Relaxed structures: MoO3

Biaxial strain was applied to MoO3 in the (010) plane. Positive strain is tensile. The atoms and the rest of the lattice relaxed, so that the only stress is the imposed one.

MoO3 (Cmcm), +1% biaxial strain in the (010) plane, relaxed in rev-vdW-DF2 (VASP):
{"group": "Cmcm", "cell": {"a": 3.805, "b": 14.227, "c": 3.785}, "sites": [["Mo", "4c", 0, 0.1031, 0.25], ["O", "4c", 0, 0.0683, 0.75], ["O", "4c", 0, 0.2211, 0.25], ["O", "4c", 0, 0.4156, 0.75]]}

MoO3 (Cmcm), +2% biaxial strain in the (010) plane, relaxed in rev-vdW-DF2 (VASP):
{"group": "Cmcm", "cell": {"a": 3.843, "b": 14.059, "c": 3.823}, "sites": [["Mo", "4c", 0, 0.1026, 0.25], ["O", "4c", 0, 0.0687, 0.75], ["O", "4c", 0, 0.222, 0.25], ["O", "4c", 0, 0.4148, 0.75]]}

MoO3 (Cmcm), +3% biaxial strain in the (010) plane, relaxed in rev-vdW-DF2 (VASP):
{"group": "Cmcm", "cell": {"a": 3.881, "b": 13.916, "c": 3.86}, "sites": [["Mo", "4c", 0, 0.1021, 0.25], ["O", "4c", 0, 0.0692, 0.75], ["O", "4c", 0, 0.2228, 0.25], ["O", "4c", 0, 0.4143, 0.75]]}

MoO3 (Cmcm), +3% biaxial strain in the (010) plane, other dimensions held, relaxed in rev-vdW-DF2 (VASP):
{"group": "Cmcm", "cell": {"a": 3.881, "b": 14.417, "c": 3.86}, "sites": [["Mo", "4c", 0, 0.0992, 0.25], ["O", "4c", 0, 0.0671, 0.75], ["O", "4c", 0, 0.2156, 0.25], ["O", "4c", 0, 0.4167, 0.75]]}
